Relaxed structures: KNi2Te2

In KNi2Te2, a fraction x of the Te atoms was replaced by Se. Every composition used one cell of 10 atoms with 4 of these sites, and the atoms and the lattice relaxed.

KNi2Te2 (Fmmm), relaxed in r2SCAN:
{"group": "Fmmm", "cell": {"a": 5.764, "b": 5.765, "c": 14.401}, "sites": [["K", "4a", 0, 0, 0], ["Ni", "8f", 0.25, 0.25, 0.25], ["Te", "8i", 0, 0, 0.3522]]}

KNi2Te2 (Fmmm), relaxed in PBEsol:
{"group": "Fmmm", "cell": {"a": 5.704, "b": 5.707, "c": 14.13}, "sites": [["K", "4a", 0, 0, 0], ["Ni", "8f", 0.25, 0.25, 0.25], ["Te", "8i", 0, 0, 0.354]]}

KNi2Te2 (Fmmm), relaxed in HSE06 (doubtful: it relaxed to a cell whose proportions differ from the given one's by over 8%):
{"group": "Fmmm", "cell": {"a": 6.029, "b": 6.032, "c": 13.118}, "sites": [["K", "4a", 0, 0, 0], ["Ni", "8f", 0.25, 0.25, 0.25], ["Te", "8i", 0, 0, 0.3488]]}

K2Ni4Te3Se (Amm2), relaxed in PBEsol:
{"group": "Amm2", "cell": {"a": 5.701, "b": 5.97, "c": 12.954}, "sites": [["K", "2a", 0, 0, 0.0068], ["K", "2b", 0.5, 0, 0.5087], ["Ni", "8f", 0.2636, 0.2201, 0.2455], ["Se", "2b", 0.5, 0, 0.1377], ["Te", "2a", 0, 0, 0.3612], ["Te", "2a", 0, 0, 0.6595], ["Te", "2b", 0.5, 0, 0.8439]]}

K2Ni4Te3Se (Amm2), relaxed in HISS:
{"group": "Amm2", "cell": {"a": 5.855, "b": 6.046, "c": 12.975}, "sites": [["K", "2a", 0, 0, 0.0079], ["K", "2b", 0.5, 0, 0.5105], ["Ni", "8f", 0.2597, 0.216, 0.2454], ["Se", "2b", 0.5, 0, 0.1395], ["Te", "2a", 0, 0, 0.3616], ["Te", "2a", 0, 0, 0.6742], ["Te", "2b", 0.5, 0, 0.8247]]}

K2Ni4Te3Se (Amm2), relaxed in HSE06:
{"group": "Amm2", "cell": {"a": 5.879, "b": 6.066, "c": 12.969}, "sites": [["K", "2a", 0, 0, 0.0073], ["K", "2b", 0.5, 0, 0.5104], ["Ni", "8f", 0.2626, 0.2163, 0.2456], ["Se", "2b", 0.5, 0, 0.1373], ["Te", "2a", 0, 0, 0.3608], ["Te", "2a", 0, 0, 0.6732], ["Te", "2b", 0.5, 0, 0.8286]]}

KNi2TeSe (Cmcm), relaxed in PBEsol:
{"group": "Cmcm", "cell": {"a": 5.998, "b": 12.722, "c": 5.537}, "sites": [["K", "4c", 0, 0.2491, 0.75], ["Ni", "8e", 0.2136, 0, 0], ["Se", "4c", 0, 0.1091, 0.25], ["Te", "4c", 0, 0.407, 0.25]]}

KNi2TeSe (Cmcm), relaxed in HISS:
{"group": "Cmcm", "cell": {"a": 6.004, "b": 12.755, "c": 5.719}, "sites": [["K", "4c", 0, 0.2511, 0.75], ["Ni", "8e", 0.2112, 0, 0], ["Se", "4c", 0, 0.1088, 0.25], ["Te", "4c", 0, 0.4221, 0.25]]}

KNi2TeSe (Cmcm), relaxed in HSE06:
{"group": "Cmcm", "cell": {"a": 6.03, "b": 12.777, "c": 5.733}, "sites": [["K", "4c", 0, 0.2514, 0.75], ["Ni", "8e", 0.2113, 0, 0], ["Se", "4c", 0, 0.1093, 0.25], ["Te", "4c", 0, 0.4198, 0.25]]}

K2Ni4TeSe3 (Amm2), relaxed in PBEsol:
{"group": "Amm2", "cell": {"a": 5.592, "b": 5.596, "c": 12.912}, "sites": [["K", "2a", 0, 0, 0.009], ["K", "2b", 0.5, 0, 0.5063], ["Ni", "8f", 0.2631, 0.2358, 0.7456], ["Se", "2a", 0, 0, 0.6474], ["Se", "2b", 0.5, 0, 0.1485], ["Se", "2b", 0.5, 0, 0.8545], ["Te", "2a", 0, 0, 0.3518]]}

K2Ni4TeSe3 (Amm2), relaxed in HISS (doubtful: it relaxed to a cell whose proportions differ from the given one's by over 8%):
{"group": "Amm2", "cell": {"a": 5.965, "b": 6.006, "c": 12.308}, "sites": [["K", "2a", 0, 0, 0.0041], ["K", "2b", 0.5, 0, 0.4929], ["Ni", "8f", 0.2696, 0.2288, 0.7451], ["Se", "2a", 0, 0, 0.6682], ["Se", "2b", 0.5, 0, 0.1731], ["Se", "2b", 0.5, 0, 0.8712], ["Te", "2a", 0, 0, 0.3101]]}

K2Ni4TeSe3 (Amm2), relaxed in HSE06:
{"group": "Amm2", "cell": {"a": 5.803, "b": 5.808, "c": 12.677}, "sites": [["K", "2a", 0, 0, 0.0086], ["K", "2b", 0.5, 0, 0.4998], ["Ni", "8f", 0.2732, 0.222, 0.7452], ["Se", "2a", 0, 0, 0.6511], ["Se", "2b", 0.5, 0, 0.1674], ["Se", "2b", 0.5, 0, 0.8664], ["Te", "2a", 0, 0, 0.3259]]}

KNi2Se2 (I4/mmm), relaxed in r2SCAN:
{"group": "I4/mmm", "cell": {"a": 3.92, "c": 12.981}, "sites": [["K", "2a", 0, 0, 0], ["Ni", "4d", 0, 0.5, 0.25], ["Se", "4e", 0, 0, 0.351]]}

KNi2Se2 (started in I4/mmm), relaxed in HSE06 (doubtful: it relaxed to a cell whose proportions differ from the given one's by over 8%):
{"group": "Fmmm", "cell": {"a": 5.859, "b": 5.861, "c": 11.989}, "sites": [["K", "4a", 0, 0, 0], ["Ni", "8f", 0.25, 0.25, 0.25], ["Se", "8i", 0, 0, 0.3408]]}
